Relaxed structures: Cu3TeS3F

In Cu3TeS3F, one Te atom in 4 was replaced by Al or Se. All runs used one cell of 32 atoms, in which the atoms and the lattice relaxed.

Cu3TeS3F (R3m), relaxed in r2SCAN:
{"group": "R3m", "cell": {"a": 7.176, "c": 9.947}, "sites": [["Cu", "9b", 0.1741, 0.3483, 0.6669], ["F", "3a", 0, 0, 0.6471], ["S", "9b", 0.0106, 0.5053, 0.5612], ["Te", "3a", 0, 0, 0.3399]]}

Cu3TeS3F (R3m), relaxed in r2SCAN+SOC:
{"group": "R3m", "cell": {"a": 7.179, "c": 9.942}, "sites": [["Cu", "9b", 0.1741, 0.3483, 0.6668], ["F", "3a", 0, 0, 0.647], ["S", "9b", 0.0108, 0.5054, 0.5612], ["Te", "3a", 0, 0, 0.3401]]}

Cu3TeS3F (R3m), relaxed in HISS:
{"group": "R3m", "cell": {"a": 7.185, "c": 10.133}, "sites": [["Cu", "9b", 0.1721, 0.3442, 0.667], ["F", "3a", 0, 0, 0.65], ["S", "9b", 0.0035, 0.5017, 0.5622], ["Te", "3a", 0, 0, 0.3338]]}

Al substituting for Te in Cu3TeS3F (R3m), 1 in 4, relaxed in r2SCAN:
{"group": "R3m", "cell": {"a": 14.465, "c": 9.81}, "sites": [["Al", "3a", 0, 0, 0.3221], ["Cu", "9b", 0.0797, 0.1594, 0.0061], ["Cu", "9b", 0.2123, 0.1062, 0.6815], ["Cu", "18c", 0.0035, 0.2484, 0.3355], ["F", "3a", 0, 0, 0.4939], ["F", "9b", 0.1667, 0.3335, 0.9833], ["S", "9b", 0.0829, 0.1658, 0.2368], ["S", "9b", 0.161, 0.0805, 0.8992], ["S", "18c", 0.0798, 0.409, 0.232], ["Te", "9b", 0.0002, 0.5001, 0.3478]]}

Al substituting for Te in Cu3TeS3F (R3m), 1 in 4, relaxed in PBEsol:
{"group": "R3m", "cell": {"a": 14.373, "c": 9.703}, "sites": [["Al", "3a", 0, 0, 0.322], ["Cu", "9b", 0.08, 0.16, 0.0035], ["Cu", "9b", 0.2159, 0.108, 0.684], ["Cu", "18c", 0.0065, 0.2504, 0.336], ["F", "3a", 0, 0, 0.496], ["F", "9b", 0.1674, 0.3347, 0.9799], ["S", "9b", 0.0834, 0.1668, 0.2343], ["S", "9b", 0.1608, 0.0804, 0.8999], ["S", "18c", 0.0805, 0.4094, 0.2315], ["Te", "9b", 0.0008, 0.5004, 0.3525]]}

Al substituting for Te in Cu3TeS3F (R3m), 1 in 4, relaxed in r2SCAN+SOC:
{"group": "R3m", "cell": {"a": 14.475, "c": 9.802}, "sites": [["Al", "3a", 0, 0, 0.3222], ["Cu", "9b", 0.0796, 0.1593, 0.0058], ["Cu", "9b", 0.2125, 0.1062, 0.6814], ["Cu", "18c", 0.0034, 0.2482, 0.3354], ["F", "3a", 0, 0, 0.4942], ["F", "9b", 0.1667, 0.3334, 0.9835], ["S", "9b", 0.0829, 0.1657, 0.2368], ["S", "9b", 0.161, 0.0805, 0.8991], ["S", "18c", 0.0798, 0.4089, 0.2321], ["Te", "9b", 0.0003, 0.5001, 0.3481]]}

Al substituting for Te in Cu3TeS3F (R3m), 1 in 4, relaxed in HSE06:
{"group": "R3m", "cell": {"a": 14.514, "c": 10.022}, "sites": [["Al", "3a", 0, 0, 0.3184], ["Cu", "9b", 0.0806, 0.1613, 0.0104], ["Cu", "9b", 0.2115, 0.1058, 0.683], ["Cu", "18c", 0.0028, 0.2473, 0.3369], ["F", "3a", 0, 0, 0.4862], ["F", "9b", 0.1671, 0.3341, 0.9801], ["S", "9b", 0.0831, 0.1661, 0.2369], ["S", "9b", 0.1629, 0.0815, 0.9004], ["S", "18c", 0.0789, 0.4107, 0.2332], ["Te", "9b", 0.1672, 0.3343, 0.6758]]}

Se substituting for Te in Cu3TeS3F (R3m), 1 in 4, relaxed in r2SCAN:
{"group": "R3m", "cell": {"a": 14.285, "c": 9.937}, "sites": [["Cu", "9b", 0.0786, 0.1571, 0.0051], ["Cu", "9b", 0.1724, 0.0862, 0.6657], ["Cu", "18c", 0.0071, 0.2517, 0.3324], ["F", "3a", 0, 0, 0.6431], ["F", "9b", 0.0016, 0.5008, 0.6483], ["S", "9b", 0.0834, 0.1668, 0.2315], ["S", "9b", 0.1609, 0.0805, 0.8938], ["S", "18c", 0.0857, 0.4132, 0.228], ["Se", "3a", 0, 0, 0.3259], ["Te", "9b", 0.1671, 0.3341, 0.6734]]}

Se substituting for Te in Cu3TeS3F (R3m), 1 in 4, relaxed in PBEsol:
{"group": "R3m", "cell": {"a": 14.19, "c": 9.826}, "sites": [["Cu", "9b", 0.0781, 0.1562, 0.0052], ["Cu", "9b", 0.1733, 0.0867, 0.667], ["Cu", "18c", 0.0085, 0.2527, 0.3336], ["F", "3a", 0, 0, 0.6401], ["F", "9b", 0.0013, 0.5007, 0.6436], ["S", "9b", 0.084, 0.168, 0.231], ["S", "9b", 0.1598, 0.0799, 0.8938], ["S", "18c", 0.0865, 0.4127, 0.2277], ["Se", "3a", 0, 0, 0.3269], ["Te", "9b", 0.167, 0.334, 0.6761]]}

Se substituting for Te in Cu3TeS3F (R3m), 1 in 4, relaxed in r2SCAN+SOC:
{"group": "R3m", "cell": {"a": 14.289, "c": 9.933}, "sites": [["Cu", "9b", 0.0786, 0.1571, 0.0049], ["Cu", "9b", 0.1724, 0.0862, 0.6656], ["Cu", "18c", 0.0071, 0.2517, 0.3324], ["F", "3a", 0, 0, 0.6432], ["F", "9b", 0.0015, 0.5008, 0.6485], ["S", "9b", 0.0834, 0.1668, 0.2315], ["S", "9b", 0.1608, 0.0804, 0.8938], ["S", "18c", 0.0857, 0.4131, 0.2281], ["Se", "3a", 0, 0, 0.3258], ["Te", "9b", 0.1671, 0.3341, 0.6735]]}

Se substituting for Te in Cu3TeS3F (R3m), 1 in 4, relaxed in HISS:
{"group": "R3m", "cell": {"a": 14.287, "c": 10.132}, "sites": [["Cu", "9b", 0.0796, 0.1592, 0.0039], ["Cu", "9b", 0.1714, 0.0857, 0.6661], ["Cu", "18c", 0.0054, 0.2503, 0.3328], ["F", "3a", 0, 0, 0.6473], ["F", "9b", 0.002, 0.501, 0.6527], ["S", "9b", 0.0807, 0.1614, 0.2313], ["S", "9b", 0.1646, 0.0823, 0.8946], ["S", "18c", 0.0837, 0.4146, 0.2286], ["Se", "3a", 0, 0, 0.3218], ["Te", "9b", 0.1668, 0.3335, 0.6674]]}

Se substituting for Te in Cu3TeS3F (R3m), 1 in 4, relaxed in HSE06:
{"group": "R3m", "cell": {"a": 14.339, "c": 10.155}, "sites": [["Cu", "9b", 0.0792, 0.1583, 0.0049], ["Cu", "9b", 0.1721, 0.0861, 0.6669], ["Cu", "18c", 0.0063, 0.251, 0.3335], ["F", "3a", 0, 0, 0.6465], ["F", "9b", 0.0017, 0.5008, 0.6501], ["S", "9b", 0.0816, 0.1631, 0.2312], ["S", "9b", 0.1633, 0.0817, 0.8945], ["S", "18c", 0.0845, 0.4141, 0.2284], ["Se", "3a", 0, 0, 0.3216], ["Te", "9b", 0.1668, 0.3336, 0.6678]]}
